Crystal record: U2BiSbTe2 (P21/m)

This crystal was modelled from USbTe (P4/nmm) by making a 2 + 2 superlattice of Sb and Bi (100) planes.

The geometry is from PBEsol (420 eV cutoff) under symmetry constraints. Single-point runs followed with the hybrid HSE06.

Computing times, on virtual CPUs of a shared AMD EPYC server
Method | k-points | One run
PBEsol | 8×4×4 | 2.5 min on 8 CPUs
r2SCAN | 8×4×4 | 2.8 min on 16 CPUs
HSE06 | 8×4×4 | 2.3 h on 16 CPUs
One run is the wall time to compute the 12-atom cell from scratch, at fixed geometry with those k-points, plus any analysis of its bands, orbitals and charges, which differs between methods.

In compounds of U, Np and Pu the orbital moment opposes the spin and is usually the larger, so a spin moment doesn't compare with a measured moment. Several 5f metals to which DFT gives moments, such as δ-Pu and UAl2, really have no magnetic order. Spin-orbit coupling is strong in a 5f shell, and a method leaves it out unless its name or settings say otherwise. Spin-orbit coupling splits 5f bands by about 1 eV, so the gaps, masses and densities of states of a method without it are rough. PBEsol: Without a Hubbard U, the 5f levels lie too near the Fermi level, and PBEsol's volumes for magnetic 5f compounds are typically 4 to 5% below the measured ones. HSE06: A partly filled 5f shell can settle in one of several states, which need not be the lowest, nor the same in every cell. HSE06 tends to make a metal's bands too wide and its moments too large, so a GGA is often nearer to measurement. The density of states is a broadened average over interpolated bands, and can be 20% or more from the value at the Fermi level itself. Bulk U2BiSbTe2 (2 + 2 superlattice) was computed with parallel spins. At its relaxed geometry under PBEsol, the lower of two antiparallel starts ends within 15 meV per magnetic atom, so the true order is left open.

data_U2BiSbTe2
_symmetry_space_group_name_H-M 'P21/m'
_symmetry_Int_Tables_number 11
_cell_length_a 8.609
_cell_length_b 4.293
_cell_length_c 8.864
_cell_angle_alpha 90
_cell_angle_beta 90.01
_cell_angle_gamma 90
loop_
_atom_site_label
_atom_site_fract_x
_atom_site_fract_y
_atom_site_fract_z
Bi1 0.6292 0.75 0.0008
Sb1 0.8795 0.25 0.0006
Te1 0.3743 0.75 0.362
Te2 0.1243 0.25 0.6344
U1 0.6277 0.25 0.2827
U2 0.1222 0.25 0.2767

Property | Method and value
Formation energy (eV/atom) | PBEsol gives −0.381
Spin moment per atom (μB) | PBEsol gives 0.85, HSE06 gives 0.98
Volume per atom (Å³) | PBEsol gives 27.30
Density of states within 0.4 eV of E_F (states/eV per atom) | PBEsol gives 2.20, HSE06 gives 0.43

It has no band gap in PBEsol, and the states at the Fermi level are mainly U f. It has none in HSE06 either. r2SCAN in a DFT program disagrees on the formation energy, giving −0.897 eV/atom.

At 0 K, the machine-learned potential MACE-MPA-0 finds no imaginary vibration in a supercell of 24 atoms.